Relaxed structures: Ba2CaS3

In Ba2CaS3, every Ca atom was replaced by Mg, Cd or Pb. Each began in the structure of Ba2CaS3, and the atoms and the lattice relaxed within its symmetry.

Ba2CaS3 (P-3m1), relaxed in r2SCAN (VASP):
{"group": "P-3m1", "cell": {"a": 4.364, "c": 10.767}, "sites": [["Ba", "2d", "1/3", "2/3", 0.3218], ["Ca", "1a", 0, 0, 0], ["S", "1b", 0, 0, 0.5], ["S", "2d", "1/3", "2/3", 0.8562]]}

Ba2CaS3 (P-3m1), relaxed in PBEsol (VASP):
{"group": "P-3m1", "cell": {"a": 4.307, "c": 10.616}, "sites": [["Ba", "2d", "1/3", "2/3", 0.3217], ["Ca", "1a", 0, 0, 0], ["S", "1b", 0, 0, 0.5], ["S", "2d", "1/3", "2/3", 0.8561]]}

Ba2CaS3 (P-3m1), relaxed in WC (GPAW):
{"group": "P-3m1", "cell": {"a": 4.319, "c": 10.635}, "sites": [["Ba", "2d", "1/3", "2/3", 0.3215], ["Ca", "1a", 0, 0, 0], ["S", "1b", 0, 0, 0.5], ["S", "2d", "1/3", "2/3", 0.8569]]}

Ba2CaS3 (P-3m1), relaxed in HSE06 (VASP):
{"group": "P-3m1", "cell": {"a": 4.358, "c": 10.735}, "sites": [["Ba", "2d", "1/3", "2/3", 0.3222], ["Ca", "1a", 0, 0, 0], ["S", "1b", 0, 0, 0.5], ["S", "2d", "1/3", "2/3", 0.8554]]}

Ba2MgS3 (P-3m1), relaxed in r2SCAN (VASP):
{"group": "P-3m1", "cell": {"a": 4.245, "c": 10.504}, "sites": [["Ba", "2d", "1/3", "2/3", 0.3133], ["Mg", "1a", 0, 0, 0], ["S", "1b", 0, 0, 0.5], ["S", "2d", "1/3", "2/3", 0.8724]]}

Ba2MgS3 (P-3m1), relaxed in PBEsol (VASP):
{"group": "P-3m1", "cell": {"a": 4.206, "c": 10.336}, "sites": [["Ba", "2d", "1/3", "2/3", 0.3131], ["Mg", "1a", 0, 0, 0], ["S", "1b", 0, 0, 0.5], ["S", "2d", "1/3", "2/3", 0.872]]}

Ba2CdS3 (P-3m1), relaxed in PBEsol (VASP):
{"group": "P-3m1", "cell": {"a": 4.294, "c": 10.164}, "sites": [["Ba", "2d", "1/3", "2/3", 0.3131], ["Cd", "1a", 0, 0, 0], ["S", "1b", 0, 0, 0.5], ["S", "2d", "1/3", "2/3", 0.8677]]}

Ba2CdS3 (P-3m1), relaxed in HSE06 (VASP):
{"group": "P-3m1", "cell": {"a": 4.327, "c": 10.359}, "sites": [["Ba", "2d", "1/3", "2/3", 0.3146], ["Cd", "1a", 0, 0, 0], ["S", "1b", 0, 0, 0.5], ["S", "2d", "1/3", "2/3", 0.8664]]}

Ba2PbS3 (P-3m1), relaxed in PBEsol (VASP):
{"group": "P-3m1", "cell": {"a": 4.387, "c": 10.674}, "sites": [["Ba", "2d", "1/3", "2/3", 0.3255], ["Pb", "1a", 0, 0, 0], ["S", "1b", 0, 0, 0.5], ["S", "2d", "1/3", "2/3", 0.8443]]}

Ba2PbS3 (P-3m1), relaxed in WC (GPAW):
{"group": "P-3m1", "cell": {"a": 4.397, "c": 10.687}, "sites": [["Ba", "2d", "1/3", "2/3", 0.3251], ["Pb", "1a", 0, 0, 0], ["S", "1b", 0, 0, 0.5], ["S", "2d", "1/3", "2/3", 0.8455]]}

Ba2PbS3 (P-3m1), relaxed in HSE06 (VASP):
{"group": "P-3m1", "cell": {"a": 4.434, "c": 10.808}, "sites": [["Ba", "2d", "1/3", "2/3", 0.3259], ["Pb", "1a", 0, 0, 0], ["S", "1b", 0, 0, 0.5], ["S", "2d", "1/3", "2/3", 0.8447]]}

Ba2PbS3 (P-3m1), held on the lattice of Ba2CaS3, relaxed in r2SCAN (VASP):
{"group": "P-3m1", "cell": {"a": 4.364, "c": 10.767}, "sites": [["Ba", "2d", "1/3", "2/3", 0.3255], ["Pb", "1a", 0, 0, 0], ["S", "1b", 0, 0, 0.5], ["S", "2d", "1/3", "2/3", 0.8452]]}

Ba2PbS3 (P-3m1), held on the lattice of Ba2CaS3, relaxed in PBEsol (VASP):
{"group": "P-3m1", "cell": {"a": 4.307, "c": 10.616}, "sites": [["Ba", "2d", "1/3", "2/3", 0.3255], ["Pb", "1a", 0, 0, 0], ["S", "1b", 0, 0, 0.5], ["S", "2d", "1/3", "2/3", 0.8444]]}

Ba2PbS3 (P-3m1), held on the lattice of Ba2CaS3, relaxed in HSE06 (VASP):
{"group": "P-3m1", "cell": {"a": 4.358, "c": 10.735}, "sites": [["Ba", "2d", "1/3", "2/3", 0.3259], ["Pb", "1a", 0, 0, 0], ["S", "1b", 0, 0, 0.5], ["S", "2d", "1/3", "2/3", 0.8448]]}
